Relaxed structures: AlGa3O4F4

In AlGa3O4F4, a fraction x of the Ga atoms was replaced by In. Every composition used one cell of 12 atoms with 3 of these sites, and the atoms and the lattice relaxed.

AlGa3O4F4 (P-6m2), relaxed in vdW-DF2 (VASP):
{"group": "P-6m2", "cell": {"a": 6.561, "c": 3.943}, "sites": [["Al", "1a", 0, 0, 0], ["F", "1b", 0, 0, 0.5], ["F", "3k", 0.0083, 0.5041, 0.5], ["Ga", "3j", 0.0023, 0.5012, 0], ["O", "1e", "2/3", "1/3", 0], ["O", "3j", 0.1604, 0.3209, 0]]}

AlGa3O4F4 (P-6m2), relaxed in LDA (VASP):
{"group": "P-6m2", "cell": {"a": 6.352, "c": 3.802}, "sites": [["Al", "1b", 0, 0, 0.5], ["F", "1a", 0, 0, 0], ["F", "3j", 0.0063, 0.5031, 0], ["Ga", "3k", 0.0019, 0.5009, 0.5], ["O", "1f", "2/3", "1/3", 0.5], ["O", "3k", 0.1623, 0.3247, 0.5]]}

AlGa3O4F4 (P-6m2), relaxed in r2SCAN (our DFT code):
{"group": "P-6m2", "cell": {"a": 6.393, "c": 3.829}, "sites": [["Al", "1a", 0, 0, 0], ["F", "1b", 0, 0, 0.5], ["F", "3k", 0.0062, 0.5031, 0.5], ["Ga", "3j", 0.0018, 0.5009, 0], ["O", "1e", "2/3", "1/3", 0], ["O", "3j", 0.1621, 0.3241, 0]]}

AlGa3O4F4 (P-6m2), relaxed in HSE06 (our DFT code):
{"group": "P-6m2", "cell": {"a": 6.402, "c": 3.838}, "sites": [["Al", "1b", 0, 0, 0.5], ["F", "1a", 0, 0, 0], ["F", "3j", 0.006, 0.503, 0], ["Ga", "3k", 0.0016, 0.5008, 0.5], ["O", "1f", "2/3", "1/3", 0.5], ["O", "3k", 0.162, 0.3241, 0.5]]}

AlGa3O4F4 (P-6m2), relaxed in HISS+SOC (our DFT code):
{"group": "P-6m2", "cell": {"a": 6.363, "c": 3.822}, "sites": [["Al", "1a", 0, 0, 0], ["F", "1b", 0, 0, 0.5], ["F", "3k", 0.0056, 0.5028, 0.5], ["Ga", "3j", 0.0015, 0.5008, 0], ["O", "1e", "2/3", "1/3", 0], ["O", "3j", 0.1624, 0.3247, 0]]}

AlInGa2O4F4 (Amm2), relaxed in vdW-DF2 (VASP):
{"group": "Amm2", "cell": {"a": 3.988, "b": 6.906, "c": 11.375}, "sites": [["Al", "2a", 0, 0, 0.0092], ["F", "2b", 0.5, 0, 0.0127], ["F", "2b", 0.5, 0, 0.4445], ["F", "4e", 0.5, 0.2485, 0.7411], ["Ga", "4d", 0, 0.2495, 0.7572], ["In", "2a", 0, 0, 0.5014], ["O", "2a", 0, 0, 0.1731], ["O", "2a", 0, 0, 0.6818], ["O", "4d", 0, 0.2205, 0.9237]]}

AlInGa2O4F4 (Amm2), relaxed in LDA (VASP):
{"group": "Amm2", "cell": {"a": 3.815, "b": 6.746, "c": 10.909}, "sites": [["Al", "2b", 0.5, 0, 0.0136], ["F", "2a", 0, 0, 0.0165], ["F", "2a", 0, 0, 0.4312], ["F", "4d", 0, 0.2445, 0.7362], ["Ga", "4e", 0.5, 0.2487, 0.7585], ["In", "2b", 0.5, 0, 0.5008], ["O", "2b", 0.5, 0, 0.1805], ["O", "2b", 0.5, 0, 0.6833], ["O", "4e", 0.5, 0.2209, 0.9257]]}

AlInGa2O4F4 (Amm2), relaxed in r2SCAN (our DFT code):
{"group": "Amm2", "cell": {"a": 3.87, "b": 6.757, "c": 11.047}, "sites": [["Al", "2b", 0.5, 0, 0.011], ["F", "2a", 0, 0, 0.0149], ["F", "2a", 0, 0, 0.4404], ["F", "4d", 0, 0.2466, 0.7401], ["Ga", "4e", 0.5, 0.2486, 0.7571], ["In", "2b", 0.5, 0, 0.5002], ["O", "2b", 0.5, 0, 0.1771], ["O", "2b", 0.5, 0, 0.6819], ["O", "4e", 0.5, 0.2206, 0.9234]]}

AlInGa2O4F4 (Amm2), relaxed in HSE06 (our DFT code):
{"group": "Amm2", "cell": {"a": 3.898, "b": 6.711, "c": 11.141}, "sites": [["Al", "2b", 0.5, 0, 0.0084], ["F", "2a", 0, 0, 0.0127], ["F", "2a", 0, 0, 0.4505], ["F", "4d", 0, 0.2494, 0.7426], ["Ga", "4e", 0.5, 0.2491, 0.756], ["In", "2b", 0.5, 0, 0.5009], ["O", "2b", 0.5, 0, 0.1735], ["O", "2b", 0.5, 0, 0.6808], ["O", "4e", 0.5, 0.2221, 0.9213]]}

AlInGa2O4F4 (Amm2), relaxed in HISS+SOC (our DFT code):
{"group": "Amm2", "cell": {"a": 3.888, "b": 6.659, "c": 11.089}, "sites": [["Al", "2a", 0, 0, 0.0079], ["F", "2b", 0.5, 0, 0.0126], ["F", "2b", 0.5, 0, 0.4532], ["F", "4e", 0.5, 0.2499, 0.7433], ["Ga", "4d", 0, 0.2491, 0.7556], ["In", "2a", 0, 0, 0.5006], ["O", "2a", 0, 0, 0.1733], ["O", "2a", 0, 0, 0.6803], ["O", "4d", 0, 0.2225, 0.9205]]}

AlIn2GaO4F4 (Cm), unstable to distortion according to a learned potential, relaxed in r2SCAN (our DFT code):
{"group": "Cm", "cell": {"a": 11.711, "b": 6.605, "c": 4.137, "beta": 90.01}, "sites": [["Al", "2a", 0.0005, 0, 0.1918], ["F", "2a", 0.0081, 0, 0.6065], ["F", "2a", 0.0105, 0.5, 0.6107], ["F", "4b", 0.2393, 0.2579, 0.6126], ["Ga", "2a", 0.0019, 0.5, 0.0625], ["In", "4b", 0.2477, 0.2523, 0.1121], ["O", "2a", 0.3469, 0, 0.1137], ["O", "2a", 0.3524, 0.5, 0.1144], ["O", "4b", 0.0696, 0.2422, 0.1133]]}

AlIn2GaO4F4 (Cm), unstable to distortion according to a learned potential, relaxed in HSE06 (our DFT code):
{"group": "Cm", "cell": {"a": 11.689, "b": 6.619, "c": 4.156, "beta": 90.0}, "sites": [["Al", "2a", 0.4999, 0.5, 0.1922], ["F", "2a", 0.4896, 0, 0.6124], ["F", "2a", 0.4922, 0.5, 0.6031], ["F", "4b", 0.2594, 0.2432, 0.6135], ["Ga", "2a", 0.4987, 0, 0.0588], ["In", "4b", 0.2523, 0.248, 0.113], ["O", "2a", 0.1485, 0, 0.1152], ["O", "2a", 0.1539, 0.5, 0.1138], ["O", "4b", 0.4304, 0.2577, 0.1136]]}

AlIn2GaO4F4 (Cm), unstable to distortion according to a learned potential, relaxed in HISS+SOC (our DFT code):
{"group": "Cm", "cell": {"a": 11.629, "b": 6.584, "c": 4.123, "beta": 90.01}, "sites": [["Al", "2a", 0.0003, 0, 0.1883], ["F", "2a", 0.0077, 0, 0.6038], ["F", "2a", 0.0098, 0.5, 0.6124], ["F", "4b", 0.2405, 0.2567, 0.613], ["Ga", "2a", 0.0013, 0.5, 0.064], ["In", "4b", 0.2479, 0.252, 0.1125], ["O", "2a", 0.346, 0, 0.1123], ["O", "2a", 0.3512, 0.5, 0.1159], ["O", "4b", 0.07, 0.243, 0.1139]]}

AlIn3O4F4 (P3m1), relaxed in LDA (VASP):
{"group": "P3m1", "cell": {"a": 6.819, "c": 4.14}, "sites": [["Al", "1a", 0, 0, 0.8126], ["F", "1a", 0, 0, 0.3945], ["F", "3d", 0.0352, 0.5176, 0.3925], ["In", "3d", 0.0071, 0.5036, 0.8939], ["O", "1c", "2/3", "1/3", 0.8906], ["O", "3d", 0.1492, 0.2983, 0.8892]]}

AlIn3O4F4 (P3m1), relaxed in r2SCAN (our DFT code):
{"group": "P3m1", "cell": {"a": 6.87, "c": 4.19}, "sites": [["Al", "1a", 0, 0, 0.8095], ["F", "1a", 0, 0, 0.3997], ["F", "3d", 0.0306, 0.5153, 0.3923], ["In", "3d", 0.0067, 0.5034, 0.8938], ["O", "1c", "2/3", "1/3", 0.8905], ["O", "3d", 0.1487, 0.2974, 0.8889]]}

AlIn3O4F4 (P3m1), relaxed in HSE06 (our DFT code):
{"group": "P3m1", "cell": {"a": 6.87, "c": 4.2}, "sites": [["Al", "1a", 0, 0, 0.1896], ["F", "1a", 0, 0, 0.5971], ["F", "3d", 0.0276, 0.5138, 0.6082], ["In", "3d", 0.0059, 0.5029, 0.1065], ["O", "1c", "2/3", "1/3", 0.1097], ["O", "3d", 0.1493, 0.2986, 0.1117]]}

AlIn3O4F4 (P3m1), relaxed in HISS+SOC (our DFT code):
{"group": "P3m1", "cell": {"a": 6.831, "c": 4.175}, "sites": [["Al", "1a", 0, 0, 0.8132], ["F", "1a", 0, 0, 0.4025], ["F", "3d", 0.027, 0.5135, 0.3919], ["In", "3d", 0.0056, 0.5028, 0.8935], ["O", "1c", "2/3", "1/3", 0.8905], ["O", "3d", 0.1498, 0.2995, 0.8874]]}
